Relaxed structures: CrSb

In CrSb, the spins of the Cr atoms were started parallel, alternating in sign from one plane of Cr to the next, or absent. The atoms, the lattice and the sizes of the moments relaxed in each state.

CrSb (P63/mmc), spins ferromagnetic, relaxed in PBE (GPAW):
{"group": "P6_3/mmc", "cell": {"a": 4.008, "c": 5.852}, "sites": [["Cr", "2a", 0, 0, 0], ["Sb", "2d", "1/3", "2/3", 0.75]]}

CrSb (P63/mmc), spins alternating (0001) planes, relaxed in PBE (GPAW):
{"group": "P6_3/mmc", "cell": {"a": 4.169, "c": 5.358}, "sites": [["Cr", "2a", 0, 0, 0], ["Sb", "2d", "1/3", "2/3", 0.75]]}

CrSb (started in P63/mmc), spins alternating (10-10) planes, relaxed in PBE (GPAW):
{"group": "Cmcm", "cell": {"a": 4.044, "b": 6.744, "c": 6.006}, "sites": [["Cr", "4a", 0, 0, 0], ["Sb", "4c", 0, 0.3416, 0.25]]}

CrSb (P63/mmc), no spin, relaxed in PBE (GPAW):
{"group": "P6_3/mmc", "cell": {"a": 4.183, "c": 4.913}, "sites": [["Cr", "2a", 0, 0, 0], ["Sb", "2d", "1/3", "2/3", 0.75]]}
